Relaxed structures from a DFT study of W on Ge's site in GeTe (R3m)

They can include metastable forms and reference structures, such as a clean host or a free molecule. Learned potentials proposed many of the starting structures, and made any amorphous part.

A periodic cell (Ge24Te25W, charge +4), relaxed in r2SCAN+rVV10:
50
Lattice="0 0 -10.8076 10.4285 6.0209 -3.6025 0 -12.0418 -3.6025" pbc="T T T"
Ge 8.343 -4.857 -14.406
Ge 10.415 -1.195 -14.398
Te 0.04 -9.812 -13.259
Te 8.577 4.945 -13.159
Te 2.098 -6.072 -12.962
Te 6.311 1.224 -12.966
Te 6.302 -6.034 -12.911
Te 4.216 -2.448 -12.946
Te 8.378 -2.435 -12.899
Ge 6.112 -3.572 -10.969
Ge 2.023 -3.673 -10.868
Ge 4.199 0.064 -10.88
Ge 4.136 -7.23 -10.809
Ge 10.426 -3.602 -10.839
Ge 8.279 -0.005 -10.844
Ge 6.214 3.583 -10.845
Ge 10.4 3.629 -10.803
Te 1.952 -1.091 -9.661
Te 4.166 -4.786 -9.37
Te 6.221 -1.174 -9.358
Te 4.198 2.42 -9.351
Te 2.079 -8.465 -9.282
Te 0.022 -4.825 -9.319
Te 10.42 -1.149 -9.343
Te 8.357 2.448 -9.309
Te 10.425 6.013 -9.256
Te 8.457 -4.865 -9.206
Ge 10.394 1.061 -7.354
Ge 8.263 -2.44 -7.263
Ge 2.067 -6.012 -7.221
Ge 6.275 -6.001 -7.25
Ge 4.178 -2.431 -7.19
Ge 2.028 1.164 -7.181
Ge 6.239 1.172 -7.208
Ge 8.31 4.794 -7.246
Te 4.221 -7.193 -5.763
Te 8.366 -0.021 -5.764
Te 2.085 -3.577 -5.692
Te 6.265 -3.595 -5.712
Te 4.143 0.007 -5.677
Te 6.261 3.614 -5.7
Ge 2.162 -8.442 -3.677
Ge 4.28 2.466 -3.738
Ge 4.138 -4.876 -3.642
Ge 2.089 -1.215 -3.636
Ge 6.258 -1.23 -3.614
Ge 8.368 2.403 -3.65
Te 2.02 1.164 -2.082
Te 0.017 -2.291 -2.003
W 0.033 0.02 -0.425

A periodic cell (Ge24Te25W, charge +2, atomic moments summing to 1.8 μB), relaxed in r2SCAN+rVV10:
50
Lattice="0 0 -10.8076 10.4285 6.0209 -3.6025 0 -12.0418 -3.6025" pbc="T T T"
Ge 8.327 -4.849 -14.425
Ge 10.399 -1.179 -14.4
Te 0.047 -9.774 -13.175
Te 8.495 4.9 -13.084
Te 6.308 1.232 -12.958
Te 2.112 -6.051 -12.948
Te 6.295 -6.03 -12.908
Te 4.219 -2.411 -12.949
Te 8.371 -2.406 -12.905
Ge 2.028 -3.657 -10.858
Ge 6.108 -3.578 -10.942
Ge 10.41 -3.619 -10.869
Ge 4.176 0.012 -10.881
Ge 4.134 -7.252 -10.839
Ge 8.297 -0.009 -10.847
Ge 6.239 3.595 -10.847
Ge 10.396 3.616 -10.825
Te 1.991 -1.103 -9.577
Te 4.171 -4.788 -9.369
Te 4.209 2.425 -9.359
Te 2.102 -8.441 -9.305
Te 0.026 -4.814 -9.323
Te 6.249 -1.174 -9.346
Te 8.36 2.441 -9.305
Te 8.476 -4.836 -9.247
Ge 6.255 -6.035 -7.256
Ge 8.28 -2.442 -7.253
Ge 10.39 1.059 -7.332
Ge 2.079 -6.015 -7.233
Ge 4.184 -2.449 -7.194
Ge 2.054 1.18 -7.21
Ge 6.223 1.179 -7.24
Ge 8.311 4.797 -7.243
Te 4.226 -7.2 -5.753
Te 8.371 -0.017 -5.762
Te 0.03 -7.186 -5.741
Te 2.105 -3.594 -5.705
Te 6.276 -3.598 -5.719
Te 0.017 0.007 -5.694
Te 4.178 0.015 -5.701
Te 6.263 3.614 -5.703
W 10.421 6.014 -3.957
Ge 2.103 -8.438 -3.676
Ge 2.067 -1.217 -3.67
Ge 4.233 2.44 -3.702
Ge 8.331 2.405 -3.655
Ge 4.141 -4.861 -3.646
Ge 6.26 -1.222 -3.627
Te 2.008 1.156 -2.101
Te 0.05 -2.286 -2.047

A periodic cell (Ge24Te25W, atomic moments summing to 1.8 μB), relaxed in r2SCAN+rVV10:
50
Lattice="0 0 -10.8076 10.4285 6.0209 -3.6025 0 -12.0418 -3.6025" pbc="T T T"
Ge 8.328 -4.875 -14.449
Ge 10.397 -1.168 -14.424
Te 0.056 -9.751 -13.117
Te 8.456 4.877 -13.081
Te 2.111 -6.041 -12.969
Te 6.275 -6.026 -12.934
Te 4.216 -2.415 -12.936
Te 8.367 -2.42 -12.934
Te 6.282 1.202 -12.944
Ge 4.145 -7.26 -10.853
Ge 10.419 -3.592 -10.901
Ge 4.181 -0.003 -10.894
Ge 8.31 -0.001 -10.876
Ge 2.078 -3.61 -10.841
Ge 6.196 -3.61 -10.846
Ge 6.252 3.603 -10.837
Ge 10.374 3.628 -10.848
Te 2.015 -1.104 -9.514
Te 0.015 -4.807 -9.35
Te 6.255 -1.177 -9.371
Te 2.104 -8.436 -9.307
Te 8.505 -4.869 -9.28
Te 4.189 -4.791 -9.324
Te 4.218 2.432 -9.337
Te 8.352 2.423 -9.328
Ge 6.241 -6.082 -7.261
Ge 2.095 1.205 -7.251
Ge 6.219 1.194 -7.255
Ge 8.322 4.802 -7.274
Ge 2.058 -6.016 -7.234
Ge 4.195 -2.454 -7.219
Ge 8.344 -2.429 -7.242
Ge 10.404 1.154 -7.236
Te 0.021 -7.188 -5.726
Te 4.185 -7.21 -5.737
Te 2.093 -3.59 -5.734
Te 6.277 -3.613 -5.747
Te 0.027 0.013 -5.725
Te 4.182 0.015 -5.706
Te 8.376 -0.005 -5.728
Te 6.257 3.608 -5.721
W 10.394 5.998 -3.829
Ge 2.09 -8.421 -3.688
Ge 4.154 -4.851 -3.674
Ge 2.1 -1.224 -3.704
Ge 4.153 2.394 -3.653
Ge 8.288 2.418 -3.66
Ge 6.254 -1.238 -3.632
Te 0.042 -2.241 -2.079
Te 1.931 1.11 -2.095

A periodic cell (Ge24Te25W, charge -2), relaxed in r2SCAN+rVV10:
50
Lattice="0 0 -10.8076 10.4285 6.0209 -3.6025 0 -12.0418 -3.6025" pbc="T T T"
Te 8.634 -7.055 -16.766
Te 10.314 -3.763 -16.367
Ge 8.285 -4.878 -14.496
Ge 10.402 -1.136 -14.483
Ge 4.151 -4.775 -14.34
Te 8.323 -2.374 -13.004
Te 6.327 1.292 -12.952
Te 2.139 -5.957 -12.857
Te 10.395 -6.037 -12.91
Te 4.275 -2.346 -12.873
Te 6.25 -6.014 -12.824
Ge 10.353 -3.5 -11.069
Ge 4.184 -7.28 -10.953
Ge 3.2 0.193 -11
Ge 2.064 -3.724 -10.878
Ge 10.343 3.592 -10.895
Ge 6.253 -3.502 -10.805
Ge 8.37 -0.04 -10.735
Ge 6.207 3.584 -10.727
Te 2.113 -8.395 -9.336
Te 0.035 -4.825 -9.338
Te 4.256 -4.749 -9.315
Te 6.337 -1.19 -9.255
Te 8.736 -4.837 -9.168
Te 1.894 -1.227 -9.158
Te 8.343 2.4 -9.222
Te 4.25 2.454 -9.17
Ge 2.13 -6.074 -7.278
Ge 6.287 -6.029 -7.292
Ge 4.216 -2.467 -7.279
Ge 8.232 -2.374 -7.272
Ge 6.213 1.238 -7.349
Ge 2.005 1.157 -7.24
Ge 8.445 4.875 -7.199
Te 1.993 -10.89 -6.241
Te 2.102 -3.645 -5.799
Te 0.104 -7.165 -5.658
Te 4.283 -7.206 -5.749
Te 6.263 -3.58 -5.732
Te 4.212 0.009 -5.735
Te 8.441 0.041 -5.714
Te 6.336 3.659 -5.709
Ge 2.144 -1.329 -3.862
Ge 1.771 -9.366 -3.8
Ge 4.387 2.534 -3.818
Ge 6.235 -1.138 -3.679
Ge 8.351 2.434 -3.688
Ge 0.094 -4.878 -3.603
Te 0.18 -2.057 -1.962
W 0.561 0.324 -0.273

A periodic cell (Ge24Te25W, charge -1, atomic moments summing to 0.8 μB), relaxed in r2SCAN+rVV10:
50
Lattice="0 0 -10.8076 10.4285 6.0209 -3.6025 0 -12.0418 -3.6025" pbc="T T T"
Te 10.328 -3.746 -16.355
Ge 8.266 -4.887 -14.503
Ge 10.399 -1.148 -14.466
Ge 4.131 -4.792 -14.366
Te 8.645 4.992 -13.14
Te 8.338 -2.363 -12.981
Te 2.145 -5.953 -12.853
Te 4.256 -2.332 -12.883
Te 6.346 1.291 -12.944
Te 6.264 -6.023 -12.819
Ge 10.352 -3.562 -11.069
Ge 3.264 0.194 -10.952
Ge 4.18 -7.263 -10.941
Ge 2.045 -3.757 -10.945
Ge 6.138 -3.481 -10.924
Ge 10.328 3.583 -10.901
Ge 8.344 -0.044 -10.762
Ge 6.197 3.578 -10.759
Te 2.144 -8.394 -9.324
Te 0.052 -4.819 -9.341
Te 4.264 -4.738 -9.326
Te 6.348 -1.187 -9.25
Te 10.396 6.003 -9.302
Te 1.917 -1.225 -9.152
Te 4.237 2.444 -9.194
Te 8.342 2.417 -9.213
Te 8.738 -4.802 -9.124
Ge 2.127 -6.068 -7.267
Ge 6.285 -6.021 -7.297
Ge 4.204 -2.462 -7.266
Ge 8.197 -2.373 -7.338
Ge 6.231 1.227 -7.334
Ge 2.012 1.161 -7.232
Ge 8.447 4.877 -7.176
Te 2.011 -10.88 -6.189
Te 2.12 -3.639 -5.779
Te 0.106 -7.188 -5.676
Te 4.292 -7.189 -5.738
Te 6.278 -3.567 -5.738
Te 4.232 0.033 -5.72
Te 8.455 0.041 -5.718
Te 6.343 3.662 -5.698
Ge 2.094 -1.293 -3.867
W 0.531 -11.733 -3.839
Ge 4.391 2.535 -3.823
Ge 1.801 -9.308 -3.746
Ge 0.051 -4.989 -3.716
Ge 6.236 -1.145 -3.664
Ge 8.359 2.43 -3.693
Te 0.21 -2.068 -1.921

A periodic cell (Ge24Te25W, charge +1, atomic moments summing to 2.5 μB), relaxed in r2SCAN+rVV10:
50
Lattice="0 0 -10.8076 10.4285 6.0209 -3.6025 0 -12.0418 -3.6025" pbc="T T T"
Ge 8.32 -4.854 -14.436
Ge 10.388 -1.168 -14.425
Te 0.046 -9.752 -13.135
Te 8.486 4.895 -13.07
Te 2.107 -6.051 -12.962
Te 6.301 1.223 -12.96
Te 6.272 -6.026 -12.93
Te 4.213 -2.414 -12.931
Te 8.364 -2.408 -12.922
Ge 2.065 -3.624 -10.855
Ge 6.137 -3.57 -10.893
Ge 10.404 -3.622 -10.865
Ge 4.175 0.001 -10.874
Ge 8.306 -0.004 -10.862
Ge 4.139 -7.262 -10.839
Ge 6.237 3.597 -10.83
Ge 10.387 3.613 -10.836
Te 2.012 -1.115 -9.533
Te 6.245 -1.176 -9.359
Te 2.1 -8.436 -9.308
Te 8.459 -4.866 -9.276
Te 0.023 -4.813 -9.34
Te 4.176 -4.783 -9.334
Te 4.208 2.426 -9.328
Te 8.349 2.422 -9.324
Ge 6.248 -6.031 -7.251
Ge 8.327 -2.433 -7.251
Ge 10.411 1.076 -7.288
Ge 8.325 4.803 -7.277
Ge 2.073 -6.016 -7.232
Ge 4.189 -2.465 -7.222
Ge 2.074 1.194 -7.226
Ge 6.215 1.189 -7.238
Te 4.211 -7.203 -5.755
Te 0.02 -7.19 -5.723
Te 2.1 -3.597 -5.723
Te 6.274 -3.6 -5.734
Te 0.014 0.007 -5.71
Te 4.178 0.011 -5.706
Te 8.378 -0.017 -5.735
Te 6.255 3.608 -5.713
Ge 2.093 -8.434 -3.67
Ge 4.15 -4.853 -3.662
Ge 2.064 -1.222 -3.663
Ge 4.237 2.442 -3.724
Ge 8.335 2.399 -3.652
Ge 6.258 -1.223 -3.627
Te 0.017 -2.289 -2.073
Te 1.996 1.149 -2.104
W 0.005 -0.002 -0.318

A periodic cell (Ge24Te25W, charge +3, atomic moments summing to 1 μB), relaxed in r2SCAN+rVV10:
50
Lattice="0 0 -10.8076 10.4285 6.0209 -3.6025 0 -12.0418 -3.6025" pbc="T T T"
Ge 8.335 -4.848 -14.418
Ge 10.406 -1.189 -14.393
Te 0.044 -9.788 -13.221
Te 8.545 4.927 -13.114
Te 2.099 -6.062 -12.957
Te 6.308 1.234 -12.963
Te 6.3 -6.034 -12.91
Te 4.213 -2.427 -12.947
Te 8.368 -2.418 -12.892
Ge 6.108 -3.576 -10.96
Ge 2.025 -3.668 -10.869
Ge 10.415 -3.615 -10.852
Ge 4.19 0.034 -10.89
Ge 6.241 3.6 -10.855
Ge 4.13 -7.248 -10.813
Ge 8.297 0.004 -10.842
Ge 10.402 3.62 -10.817
Te 1.973 -1.1 -9.627
Te 4.164 -4.793 -9.361
Te 6.232 -1.176 -9.353
Te 4.211 2.428 -9.374
Te 2.082 -8.457 -9.281
Te 0.02 -4.823 -9.323
Te 8.359 2.448 -9.31
Te 8.45 -4.855 -9.22
Ge 6.276 -6.016 -7.258
Ge 8.274 -2.442 -7.26
Ge 10.388 1.059 -7.347
Ge 2.083 -6.018 -7.229
Ge 4.18 -2.44 -7.184
Ge 2.043 1.176 -7.195
Ge 6.219 1.174 -7.212
Ge 8.317 4.797 -7.243
Te 4.229 -7.198 -5.763
Te 8.36 -0.022 -5.756
Te 0.009 -7.182 -5.738
Te 2.092 -3.591 -5.69
Te 6.266 -3.598 -5.716
Te 0.002 -0.002 -5.678
Te 4.152 0.006 -5.678
Te 6.255 3.61 -5.686
Ge 2.126 -8.436 -3.686
Ge 2.07 -1.22 -3.655
Ge 8.356 2.411 -3.659
Ge 4.285 2.467 -3.731
Ge 4.155 -4.867 -3.64
Ge 6.259 -1.214 -3.626
Te 2.013 1.156 -2.082
Te 0.025 -2.304 -2.024
W 0.019 0.009 -0.408

A periodic cell (Ge24Te25W, charge -1, atomic moments summing to 0.9 μB), relaxed in r2SCAN+rVV10:
50
Lattice="0 0 -10.8076 10.4285 6.0209 -3.6025 0 -12.0418 -3.6025" pbc="T T T"
Ge 8.275 -4.822 -14.5
Ge 6.19 -1.28 -14.387
Ge 10.374 -1.153 -14.364
Ge 8.353 2.371 -14.323
Te 0.096 -9.928 -13.173
Te 6.202 -5.998 -12.998
Te 8.565 4.806 -13.025
Te 2.093 -6.104 -12.933
Te 8.357 -2.441 -12.902
Te 6.291 1.159 -12.9
Te 4.154 -2.439 -12.845
Te 10.408 1.168 -12.795
Ge 8.15 -7.137 -11.003
Ge 1.436 -2.714 -11.015
Ge 8.439 0.051 -10.965
Ge 10.378 3.634 -10.861
Ge 2.045 -10.742 -10.834
Ge 6.078 -3.609 -10.842
Ge 6.244 3.6 -10.848
Ge 4.146 -7.247 -10.746
Ge 4.252 0.01 -10.749
Te 0.015 -12.001 -9.334
Te 6.288 -1.249 -9.285
Te 4.27 2.441 -9.282
Te 8.351 2.412 -9.324
Te 2.117 -8.376 -9.178
Te 4.244 -4.836 -9.227
Te 2.187 -0.925 -9.153
Te 8.596 -5.006 -9.143
Ge 6.194 -5.995 -7.374
Ge 4.261 -2.45 -7.292
Ge 8.366 -2.501 -7.256
Ge 6.264 1.147 -7.266
Ge 0.006 -9.7 -7.191
Ge 2.052 -6.046 -7.208
Te 10.305 3.826 -6.05
Te 4.223 -7.236 -5.763
Te 0.029 -7.244 -5.665
Te 2.121 -3.595 -5.73
Te 6.29 -3.639 -5.728
Te 8.417 -0.087 -5.687
Te 4.202 0.004 -5.731
Te 6.269 3.567 -5.698
Ge 2.052 -1.198 -3.881
Ge 2.098 -8.461 -3.659
Ge 0 -4.992 -3.657
Ge 4.064 -4.816 -3.662
Ge 4.228 2.421 -3.71
Te 2.014 1.012 -2.073
W 0.188 -0.431 -0.286

A periodic cell (Ge24Te25W, charge -2), relaxed in r2SCAN+rVV10:
50
Lattice="0 0 -10.8076 10.4285 6.0209 -3.6025 0 -12.0418 -3.6025" pbc="T T T"
Ge 8.445 -4.917 -14.529
Ge 6.304 -1.301 -14.426
Te 0.133 -9.94 -13.248
Te 8.707 4.751 -13.222
Te 6.248 -6.055 -13.046
Te 2.128 -5.982 -12.961
Te 8.475 -2.485 -12.99
Te 4.359 -2.488 -12.8
Te 6.213 1.109 -12.836
Ge 1.658 -2.751 -11.259
Ge 8.353 -7.108 -11.219
Ge 8.48 0.091 -11.083
Ge 4.179 -7.263 -10.852
Ge 0.011 -7.209 -10.888
Ge 6.185 -3.647 -10.908
Ge 6.286 3.562 -10.925
Ge 4.315 0.041 -10.802
Te 8.404 2.394 -9.44
Te 2.142 -8.444 -9.306
Te 8.767 -5.066 -9.286
Te 0.011 -4.877 -9.333
Te 4.318 -4.86 -9.311
Te 6.319 -1.257 -9.327
Te 2.18 -1.02 -9.263
Te 4.263 2.449 -9.295
Ge 6.296 -6.026 -7.46
Ge 4.362 -2.475 -7.38
Ge 0.069 -2.382 -7.388
Ge 0.162 -9.652 -7.29
Ge 2.116 -5.947 -7.26
Ge 8.434 -2.555 -7.342
Ge 6.243 1.089 -7.294
Ge 2.183 1.233 -7.279
Te 4.287 -7.209 -5.856
Te 0.064 -7.22 -5.765
Te 6.365 -3.672 -5.793
Te 2.152 -3.628 -5.763
Te 8.445 -0.156 -5.802
Te 4.229 -0.061 -5.759
Te 9.769 3.417 -5.763
Te 0.052 -0.046 -5.693
Te 6.202 3.539 -5.743
Te 2.143 -10.707 -5.523
Ge 4.328 2.487 -3.887
Ge 0.056 -4.989 -3.8
Ge 2.107 -8.379 -3.678
Ge 4.124 -4.789 -3.713
Ge 8.271 2.24 -3.626
Ge 1.709 -1.149 -2.828
W 0.403 -0.467 -0.625

A periodic cell (Ge49Te50W, charge +2, atomic moments summing to 1.7 μB), relaxed in r2SCAN+rVV10:
100
Lattice="10.4285 -6.0209 -7.205 0 12.0418 -7.205 10.4285 6.0209 7.205" pbc="T T T"
Ge 10.417 3.589 -10.902
Ge 8.33 7.169 -10.886
Ge 12.507 7.169 -10.887
Te 10.411 -1.158 -9.439
Te 8.339 2.458 -9.424
Te 12.483 2.456 -9.422
Te 6.242 6.059 -9.415
Te 10.42 6.074 -9.387
Te 14.584 6.06 -9.407
Te 4.167 9.669 -9.421
Te 8.311 9.66 -9.395
Te 12.507 9.659 -9.392
Te 16.659 9.677 -9.426
Ge 10.418 1.13 -7.297
Ge 8.336 4.747 -7.285
Ge 12.457 4.757 -7.283
Ge 10.41 8.328 -7.285
Ge 6.245 8.371 -7.292
Ge 14.581 8.375 -7.299
Ge 8.329 11.997 -7.233
Ge 12.503 11.999 -7.239
Te 10.413 -3.694 -6.038
Te 1.913 10.964 -5.977
Te 18.914 10.965 -5.983
Te 8.332 0.004 -5.825
Te 12.494 0.008 -5.822
Te 6.213 3.632 -5.788
Te 10.4 3.625 -5.819
Te 14.604 3.632 -5.789
Te 8.318 7.245 -5.816
Te 4.134 7.277 -5.819
Te 12.496 7.254 -5.82
Te 16.686 7.274 -5.829
Te 6.215 10.885 -5.797
Te 10.413 10.875 -5.762
Te 14.611 10.889 -5.804
Ge 16.518 2.425 -3.757
Ge 6.253 -1.277 -3.685
Ge 14.57 -1.274 -3.684
Ge 4.272 2.402 -3.718
Ge 10.415 5.946 -3.672
Ge 2.078 5.973 -3.698
Ge 6.249 5.98 -3.668
Ge 14.582 5.988 -3.674
Ge 18.755 5.976 -3.703
Ge 8.332 9.546 -3.667
Ge 4.175 9.58 -3.68
Ge 12.505 9.553 -3.671
Ge 16.666 9.583 -3.687
Ge 10.418 13.048 -3.741
Ge 6.247 13.182 -3.685
Ge 14.587 13.183 -3.691
Ge 10.414 -1.216 -3.61
Ge 8.329 2.355 -3.638
Ge 12.482 2.358 -3.645
Te 6.24 1.239 -2.186
Te 10.405 1.229 -2.183
Te 14.577 1.25 -2.202
Te 8.323 4.842 -2.197
Te 12.503 4.846 -2.204
Te 4.16 4.86 -2.217
Te 16.659 4.861 -2.229
Te 10.419 8.447 -2.198
Te 6.226 8.461 -2.188
Te 14.6 8.469 -2.192
Te 8.341 12.065 -2.224
Te 12.49 12.062 -2.224
Te 1.991 1.172 -2.131
Te 18.847 1.162 -2.123
Te 10.416 15.833 -2.123
Ge 4.179 -0.037 -0.071
Ge 16.657 -0.033 -0.079
Ge 6.238 3.546 -0.064
Ge 2.105 3.591 -0.103
Ge 14.599 3.551 -0.066
Ge 18.736 3.588 -0.108
Ge 4.17 7.151 -0.059
Ge 12.501 7.159 -0.055
Ge 16.665 7.158 -0.059
Ge 6.259 10.778 -0.054
Ge 10.417 10.787 -0.078
Ge 14.57 10.781 -0.054
Ge 8.348 14.401 -0.1
Ge 12.485 14.403 -0.094
Ge 10.42 3.573 -0.04
Ge 8.338 7.162 -0.05
Te 4.147 2.454 1.407
Te 8.32 2.467 1.412
Te 12.512 2.464 1.41
Te 16.68 2.455 1.402
Te 6.252 6.053 1.422
Te 10.416 6.054 1.409
Te 14.576 6.05 1.415
Te 8.358 9.657 1.419
Te 12.468 9.655 1.416
Te 10.411 13.293 1.389
Ge 8.307 4.75 3.526
Ge 12.533 4.746 3.522
Ge 10.413 8.376 3.562
W 10.411 6.061 6.777

A periodic cell (Ge49Te50W, atomic moments summing to 1.8 μB), relaxed in r2SCAN+rVV10:
100
Lattice="10.4285 -6.0209 -7.205 0 12.0418 -7.205 10.4285 6.0209 7.205" pbc="T T T"
Ge 10.435 3.593 -10.909
Ge 8.355 7.162 -10.891
Ge 12.517 7.166 -10.889
Te 10.429 -1.151 -9.439
Te 8.349 2.473 -9.412
Te 12.507 2.474 -9.414
Te 6.258 6.073 -9.402
Te 10.431 6.09 -9.388
Te 14.601 6.075 -9.404
Te 4.177 9.702 -9.402
Te 8.337 9.675 -9.376
Te 12.524 9.678 -9.375
Te 16.685 9.7 -9.403
Ge 10.436 1.12 -7.295
Ge 8.346 4.745 -7.278
Ge 12.523 4.743 -7.276
Ge 6.269 8.385 -7.274
Ge 10.437 8.361 -7.258
Ge 14.605 8.387 -7.276
Ge 4.175 11.964 -7.28
Ge 16.698 11.967 -7.286
Ge 8.343 11.993 -7.231
Ge 12.528 11.994 -7.233
Te 10.428 -3.682 -5.979
Te 1.977 10.959 -5.919
Te 18.88 10.958 -5.92
Te 8.351 0.017 -5.816
Te 12.508 0.017 -5.815
Te 6.233 3.645 -5.781
Te 10.43 3.644 -5.808
Te 14.628 3.645 -5.78
Te 4.166 7.288 -5.81
Te 8.342 7.269 -5.795
Te 12.521 7.268 -5.797
Te 16.696 7.289 -5.811
Te 6.238 10.893 -5.781
Te 14.623 10.897 -5.783
Te 10.431 10.907 -5.731
Ge 6.277 -1.267 -3.665
Ge 14.598 -1.269 -3.665
Ge 8.334 2.357 -3.657
Ge 12.533 2.359 -3.658
Ge 2.091 5.972 -3.684
Ge 6.249 5.968 -3.66
Ge 10.436 5.96 -3.681
Ge 14.621 5.969 -3.663
Ge 18.781 5.973 -3.687
Ge 4.178 9.592 -3.68
Ge 8.354 9.569 -3.653
Ge 12.521 9.568 -3.653
Ge 16.693 9.593 -3.678
Ge 10.439 13.12 -3.671
Ge 6.26 13.195 -3.682
Ge 14.613 13.197 -3.681
Ge 10.437 -1.212 -3.597
Ge 4.173 2.332 -3.626
Ge 16.691 2.338 -3.63
Te 1.866 1.185 -2.152
Te 18.991 1.187 -2.152
Te 6.255 1.256 -2.173
Te 10.428 1.254 -2.194
Te 14.601 1.259 -2.176
Te 4.165 4.855 -2.193
Te 8.34 4.862 -2.206
Te 12.521 4.862 -2.207
Te 16.692 4.856 -2.195
Te 6.235 8.484 -2.181
Te 10.431 8.471 -2.175
Te 14.628 8.483 -2.18
Te 8.345 12.089 -2.192
Te 12.518 12.089 -2.192
Te 10.43 15.86 -2.104
Ge 2.104 3.572 -0.086
Ge 6.246 3.554 -0.063
Ge 14.626 3.558 -0.067
Ge 18.765 3.574 -0.092
Ge 4.185 7.169 -0.057
Ge 8.334 7.178 -0.066
Ge 12.538 7.178 -0.065
Ge 16.686 7.172 -0.056
Ge 6.266 10.779 -0.074
Ge 10.438 10.784 -0.075
Ge 14.608 10.777 -0.076
Ge 8.352 14.413 -0.063
Ge 12.522 14.414 -0.06
Ge 10.438 3.565 -0.044
Te 4.168 2.459 1.412
Te 8.337 2.473 1.414
Te 12.525 2.476 1.414
Te 16.691 2.46 1.408
Te 6.264 6.076 1.428
Te 10.43 6.09 1.401
Te 14.596 6.076 1.428
Te 8.351 9.678 1.413
Te 12.51 9.676 1.417
Te 10.429 13.303 1.414
Ge 10.433 8.418 3.382
Ge 8.344 4.779 3.53
Ge 12.529 4.776 3.53
W 10.43 6.025 6.926

A periodic cell (Ge49Te50W, charge -2), relaxed in r2SCAN+rVV10:
100
Lattice="10.4285 -6.0209 -7.205 0 12.0418 -7.205 10.4285 6.0209 7.205" pbc="T T T"
Ge 10.396 3.562 -10.788
Ge 8.332 7.122 -10.816
Ge 12.518 7.106 -10.8
Te 10.445 -1.192 -9.366
Te 12.542 9.635 -9.358
Te 4.154 9.725 -9.369
Te 16.732 9.702 -9.362
Te 8.323 2.445 -9.281
Te 12.497 2.461 -9.325
Te 6.207 6.078 -9.252
Te 10.407 6.073 -9.285
Te 14.622 6.076 -9.348
Te 8.325 9.648 -9.346
Ge 10.496 1.113 -7.2
Ge 14.588 1.137 -7.156
Ge 8.376 4.766 -7.21
Ge 12.526 4.752 -7.223
Ge 2.091 8.408 -7.153
Ge 6.283 8.429 -7.177
Ge 10.46 8.353 -7.197
Ge 14.673 8.431 -7.217
Ge 12.572 11.936 -7.233
Ge 8.312 11.948 -7.112
Te 19.087 11.061 -6.029
Te 16.765 7.35 -5.774
Te 14.713 10.902 -5.763
Te 10.207 -3.718 -5.663
Te 8.359 0.05 -5.731
Te 12.545 0.035 -5.714
Te 6.258 3.665 -5.715
Te 10.451 3.671 -5.734
Te 14.654 3.69 -5.749
Te 4.184 7.299 -5.719
Te 8.354 7.285 -5.735
Te 12.558 7.301 -5.737
Te 6.259 10.895 -5.669
Te 10.482 10.906 -5.66
Te 1.895 10.851 -5.61
Ge 6.19 13.206 -3.759
Ge 14.617 -1.372 -3.718
Ge 12.545 2.235 -3.744
Ge 4.299 2.381 -3.689
Ge 8.184 9.693 -3.749
Ge 6.265 -1.26 -3.631
Ge 10.462 -1.273 -3.584
Ge 8.329 2.32 -3.596
Ge 16.697 2.345 -3.587
Ge 2.092 5.926 -3.631
Ge 6.194 5.971 -3.606
Ge 10.441 6.001 -3.589
Ge 14.626 5.978 -3.603
Ge 18.822 5.972 -3.616
Ge 4.163 9.604 -3.608
Ge 12.501 9.591 -3.59
Ge 16.703 9.631 -3.589
Ge 10.454 13.105 -3.626
Ge 14.621 13.253 -3.57
Te 10.468 1.212 -2.188
Te 14.643 1.258 -2.16
Te 12.542 4.881 -2.156
Te 8.371 12.115 -2.163
Te 6.265 1.236 -2.111
Te 19.027 1.247 -2.123
Te 4.163 4.836 -2.126
Te 8.335 4.881 -2.146
Te 16.716 4.869 -2.14
Te 6.23 8.513 -2.14
Te 10.431 8.515 -2.144
Te 14.655 8.501 -2.131
Te 12.526 12.132 -2.108
Te 10.557 16.02 -2.006
W 0.505 0.308 -0.306
Ge 3.177 0.18 -0.228
Ge 1.745 2.646 -0.225
Ge 16.773 -0.051 -0.108
Ge 10.402 3.495 -0.09
Ge 14.613 3.521 -0.096
Ge 8.297 7.151 -0.109
Ge 12.467 7.166 -0.121
Ge 10.405 10.807 -0.111
Ge 6.255 10.852 -0.094
Ge 8.433 14.479 -0.068
Ge 18.73 3.596 0.044
Ge 16.684 7.164 -0.014
Ge 14.625 10.791 -0.016
Ge 6.182 3.494 0.058
Te 12.523 2.38 1.347
Te 10.381 6.057 1.343
Te 14.575 6.065 1.417
Te 8.316 9.719 1.372
Te 12.482 9.693 1.42
Te 8.348 2.449 1.462
Te 16.662 2.459 1.454
Te 6.276 6.073 1.487
Te 10.437 13.301 1.464
Te 4.21 2.427 1.621
Ge 10.297 8.478 3.222
Ge 12.577 4.611 3.363
Ge 8.411 4.802 3.618
Te 12.298 7.145 4.509
